Orthorhombic Cu3NO3S from first principles

This crystal was built from Li3NO3S (Pmn21) by replacing Li by Cu.

We optimised the atoms and lattice with plane-wave PBEsol in our DFT code, keeping the symmetry. We then ran the hybrid r2SCANh (our DFT code) and PBEsol+U (VASP; U = 4 eV on Cu d) on the result.

Computing times, on virtual CPUs of a shared Intel Xeon (Granite Rapids) server
Method | k-points | One run
PBEsol (our DFT code) | 4×4×5 | 2.4 min on 1 CPU
PBEsol+U (VASP) | 4×4×5 | not given
r2SCAN (our DFT code) | 4×4×5 | 1.7 min on 1 CPU
r2SCANh (our DFT code) | 2×3×3 | 4.9 min on 2 CPUs
One run is the wall time to compute the 16-atom cell from scratch, at fixed geometry with those k-points, plus any analysis of its bands, orbitals and charges, which differs between methods.

An atom moved by 0.9 Å as the cell relaxed, so its bonds may not be those that it was built with. The formation energy's elemental references include the S8 molecule.

Property | Method and value
Band gap (eV) | PBEsol gives 1.46, r2SCANh gives 2.56, PBEsol+U gives 1.69
Formation energy (eV/atom) | PBEsol gives −0.433
Volume per atom (Å³) | PBEsol gives 11.91
Bulk modulus (GPa) | PBEsol gives 45
Harmonic-mean electron mass (m_e) | PBEsol+U gives 1.101
Shear modulus (GPa) | PBEsol gives 21

In PBEsol the gap is indirect; the valence edge is mainly Cu d.

At 0 K, PBEsol finds no imaginary vibration at the zone centre.

The crystal is orthorhombic (Pmn21). Its primitive cell in extended XYZ format, in Å:
16
Lattice="7.2554 0 0 0 5.4109 0 0 0 4.8557" pbc="T T T"
Cu 0 5.211 2.468
Cu 3.628 0.2 0.04
Cu 4.906 1.173 1.986
Cu 2.35 1.173 1.986
Cu 5.977 4.238 4.414
Cu 1.278 4.238 4.414
N 3.628 0.226 2.987
N 0 5.185 0.559
O 0 1.55 3.553
O 3.628 3.861 1.125
O 4.84 3.379 3.169
O 2.415 3.379 3.169
O 6.043 2.032 0.741
O 1.213 2.032 0.741
S 3.628 4.074 2.597
S 0 1.337 0.169

S has 1 N at 1.61 and 3 O at 1.49 to 1.51 Å.